Relaxed structures: GeS

In GeS, a fraction x of the S atoms was replaced by Se. Every composition used one cell of 8 atoms with 4 of these sites, and the atoms and the lattice relaxed.

GeS (R3m), relaxed in rVV10:
{"group": "R3m", "cell": {"a": 3.842, "c": 10.261}, "sites": [["Ge", "3a", 0, 0, 0.0096], ["S", "3a", 0, 0, 0.4694]]}

Ge2SeS (Pm), relaxed in rVV10:
{"group": "Pm", "cell": {"a": 4.174, "b": 3.927, "c": 5.731, "beta": 94.67}, "sites": [["Ge", "1a", 0.9705, 0, 0.9987], ["Ge", "1b", 0.492, 0.5, 0.5198], ["S", "1b", 0.5716, 0.5, 0.962], ["Se", "1a", 0.0498, 0, 0.4774]]}

GeSe (R3m), relaxed in rVV10:
{"group": "R3m", "cell": {"a": 4.012, "c": 10.615}, "sites": [["Ge", "3a", 0, 0, 0.0082], ["Se", "3a", 0, 0, 0.4708]]}
